Relaxed structures: Y3Pt2AuZn3

The outermost plane of Y on both faces of a (10-10) film of Y3Pt2AuZn3 was replaced by La, Dy or Er. The film has 18 atoms in its cell. They relaxed, at the in-plane lattice that an earlier step gave it.

A (10-10) film of Y3Pt2AuZn3, about 13 Å thick, relaxed in PBEsol:
18
Lattice="7.2623 0 0 0 3.7975 0 0 0 24.4275" pbc="T T F"
Y 2.046 0 6.672
Pt 0.027 1.899 7.075
Zn 4.674 1.899 7.383
Au 3.63 0 9.041
Y 6.626 0 9.072
Zn 1.745 1.899 9.119
Zn 4.564 1.899 10.705
Pt 7.238 1.899 11.178
Y 2.129 0 11.603
Y 5.76 0 12.824
Pt 3.607 1.899 13.249
Zn 0.933 1.899 13.723
Zn 5.377 1.899 15.308
Y 2.995 0 15.356
Au 7.261 0 15.386
Zn 1.043 1.899 17.045
Pt 3.658 1.899 17.352
Y 5.677 0 17.755

A (10-10) film of Y3Pt2AuZn3, about 13 Å thick, relaxed in r2SCAN:
18
Lattice="7.2623 0 0 0 3.7975 0 0 0 24.4275" pbc="T T F"
Y 2.072 0 6.575
Pt 0.014 1.899 6.991
Zn 4.649 1.899 7.254
Au 3.633 0 8.998
Y 6.623 0 9.016
Zn 1.749 1.899 9.056
Zn 4.564 1.899 10.689
Pt 7.242 1.899 11.155
Y 2.135 0 11.588
Y 5.766 0 12.84
Pt 3.611 1.899 13.273
Zn 0.933 1.899 13.738
Au 0.002 0 15.43
Y 2.992 0 15.411
Zn 5.38 1.899 15.371
Zn 1.018 1.899 17.174
Pt 3.645 1.899 17.437
Y 5.703 0 17.852

A (10-10) film of Y3Pt2AuZn3, about 13 Å thick, with La for the outermost Y, relaxed in PBEsol:
18
Lattice="7.2623 0 0 0 3.7975 0 0 0 24.083" pbc="T T F"
La 2.032 0 6.288
Pt 7.249 1.899 6.89
Zn 4.661 1.899 7.224
Au 3.63 0 8.858
Y 6.628 0 8.925
Zn 1.755 1.899 8.921
Zn 4.577 1.899 10.53
Pt 7.26 1.899 11.007
Y 2.151 0 11.427
Y 5.782 0 12.656
Pt 3.629 1.899 13.076
Zn 0.946 1.899 13.553
Y 2.996 0 15.158
Au 7.261 0 15.225
Zn 5.386 1.899 15.162
Zn 1.03 1.899 16.859
Pt 3.618 1.899 17.193
La 5.664 0 17.795

A (10-10) film of Y3Pt2AuZn3, about 13 Å thick, with La for the outermost Y, relaxed in r2SCAN:
18
Lattice="7.2623 0 0 0 3.7975 0 0 0 24.083" pbc="T T F"
La 2.037 0 6.168
Pt 7.229 1.899 6.809
Zn 4.638 1.899 7.113
Au 3.634 0 8.806
Y 6.629 0 8.874
Zn 1.761 1.899 8.852
Zn 4.583 1.899 10.514
Pt 0.006 1.899 10.986
Y 2.164 0 11.406
Y 5.796 0 12.677
Pt 3.637 1.899 13.097
Zn 0.952 1.899 13.569
Y 2.997 0 15.209
Zn 5.392 1.899 15.231
Au 0.002 0 15.277
Zn 1.007 1.899 16.97
Pt 3.598 1.899 17.274
La 5.668 0 17.915
